Relaxed structures: Sc2V2GeSi

The amount of Hf in Sc2V2GeSi was varied, by putting it in place of one Sc atom (5-fold site) in cells of 24 and 12 atoms. In each cell the atoms and the lattice relaxed.

Sc2V2GeSi (P4mm), spin-polarized, relaxed in PBEsol:
{"group": "P4mm", "cell": {"a": 3.707, "c": 7.136}, "sites": [["Ge", "1a", 0, 0, 0.5959], ["Sc", "1a", 0, 0, 0.9991], ["Sc", "1b", 0.5, 0.5, 0.7001], ["Si", "1b", 0.5, 0.5, 0.1019], ["V", "2c", 0, 0.5, 0.3433]]}

Sc2V2GeSi (P4mm), spin-polarized, relaxed in HSE06:
{"group": "P4mm", "cell": {"a": 3.729, "c": 7.195}, "sites": [["Ge", "1a", 0, 0, 0.5923], ["Sc", "1a", 0, 0, 0.9999], ["Sc", "1b", 0.5, 0.5, 0.6985], ["Si", "1b", 0.5, 0.5, 0.1059], ["V", "2c", 0, 0.5, 0.3435]]}

Hf substituting for Sc (5-fold site) in Sc2V2GeSi (P4mm), 12.5% Hf, spin-polarized, relaxed in PBEsol:
{"group": "I4mm", "cell": {"a": 7.403, "c": 14.235}, "sites": [["Ge", "8c", 0.2498, 0.2498, 0.0489], ["Hf", "2a", 0, 0, 0.5989], ["Sc", "2a", 0, 0, 0.1005], ["Sc", "4b", 0, 0.5, 0.1005], ["Sc", "8c", 0.2486, 0.2486, 0.7488], ["Si", "2a", 0, 0, 0.3009], ["Si", "2a", 0, 0, 0.7977], ["Si", "4b", 0, 0.5, 0.3012], ["V", "8d", 0, 0.2494, 0.9216], ["V", "8d", 0, 0.2502, 0.4222]]}

Hf substituting for Sc (5-fold site) in Sc2V2GeSi (P4mm), 12.5% Hf, spin-polarized, relaxed in r2SCAN (doubtful):
{"group": "I4mm", "cell": {"a": 7.466, "c": 14.381}, "sites": [["Ge", "8c", 0.2494, 0.2494, 0.5473], ["Hf", "2a", 0, 0, 0.5996], ["Sc", "2a", 0, 0, 0.1], ["Sc", "4b", 0, 0.5, 0.1002], ["Sc", "8c", 0.2496, 0.2496, 0.7487], ["Si", "2a", 0, 0, 0.3019], ["Si", "2a", 0, 0, 0.8007], ["Si", "4b", 0, 0.5, 0.3027], ["V", "8d", 0, 0.2495, 0.4219], ["V", "8d", 0, 0.2504, 0.9218]]}

Hf substituting for Sc (5-fold site) in Sc2V2GeSi (P4mm), 25% Hf, spin-polarized, relaxed in PBEsol:
12
Lattice="-3.692 -3.692 0 -3.692 3.692 0 3.692 0 -7.1173" pbc="T T T"
Sc -3.692 0 -7.082
Sc 0 0 -7.082
Sc -1.846 -1.846 -5.004
Hf -1.846 1.846 -4.982
Ge -3.692 0 -4.26
Ge 0 0 -4.26
V -3.676 -1.846 -2.45
V -5.538 0.016 -2.45
V -1.846 -0.016 -2.45
V -3.708 1.846 -2.45
Si -1.846 -1.846 -0.684
Si -1.846 1.846 -0.738

Hf substituting for Sc (5-fold site) in Sc2V2GeSi (P4mm), 25% Hf, spin-polarized, relaxed in HSE06 (doubtful):
12
Lattice="-3.7223 -3.7223 0 -3.7223 3.7223 0 3.7223 0 -7.1596" pbc="T T T"
Sc -3.722 0 -7.137
Sc 0 0 -7.137
Sc -1.861 -1.861 -5.008
Hf -1.861 1.861 -5.018
Ge -3.722 0 -4.258
Ge 0 0 -4.258
V -3.707 -1.861 -2.461
V -5.584 0.015 -2.461
V -1.861 -0.015 -2.461
V -3.737 1.861 -2.461
Si -1.861 1.861 -0.766
Si -1.861 -1.861 -0.727
